Relaxed structures: MgCuAl2

The amount of Ni in MgCuAl2 was varied, by putting it in place of one Cu atom in cells of 32 and 16 atoms. In each cell the atoms and the lattice relaxed.

MgCuAl2 (Cmcm), relaxed in PBE (VASP):
{"group": "Cmcm", "cell": {"a": 4.028, "b": 9.299, "c": 7.104}, "sites": [["Al", "8f", 0, 0.356, 0.555], ["Cu", "4c", 0, 0.2198, 0.25], ["Mg", "4c", 0, 0.065, 0.75]]}

Ni substituting for Cu in MgCuAl2 (Cmcm), 12.5% Ni, relaxed in PBE (VASP):
{"group": "Fmm2", "cell": {"a": 7.976, "b": 14.286, "c": 18.57}, "sites": [["Al", "8c", 0, 0.0973, 0.5533], ["Al", "8c", 0, 0.0978, 0.0526], ["Al", "8c", 0, 0.1496, 0.1985], ["Al", "8c", 0, 0.1528, 0.6974], ["Al", "16e", 0.2436, 0.0962, 0.3022], ["Al", "16e", 0.25, 0.1525, 0.4468], ["Cu", "4a", 0, 0, 0.7647], ["Cu", "8b", 0.25, 0.25, 0.2358], ["Cu", "8c", 0, 0.2496, 0.4856], ["Cu", "8d", 0.2499, 0, 0.5143], ["Mg", "4a", 0, 0, 0.4054], ["Mg", "4a", 0, 0, 0.9065], ["Mg", "8b", 0.25, 0.25, 0.0933], ["Mg", "8c", 0, 0.2467, 0.8427], ["Mg", "8d", 0.2462, 0, 0.1579], ["Ni", "4a", 0, 0, 0.2644]]}

Ni substituting for Cu in MgCuAl2 (Cmcm), 25% Ni, relaxed in PBE (VASP):
16
Lattice="-1.9907 4.622 0 5.9875 4.6286 0 -3.9891 -0.0033 -7.1301" pbc="T T T"
Al -3.936 3.268 -6.721
Al -0.051 3.283 -6.714
Ni -1.992 2.573 -5.348
Mg -2.019 5.201 -5.348
Mg 2.029 5.225 -5.348
Cu 0.005 7.209 -5.348
Al -0.051 3.283 -3.982
Al 2.051 7.897 -3.974
Al -1.993 1.354 -3.212
Al 0.006 5.959 -3.166
Cu 0.001 2.048 -1.788
Mg 1.999 4.033 -1.83
Cu 2 6.673 -1.777
Mg -1.99 4.03 -1.735
Al 0.006 5.98 -0.353
Al 3.995 5.962 -0.399
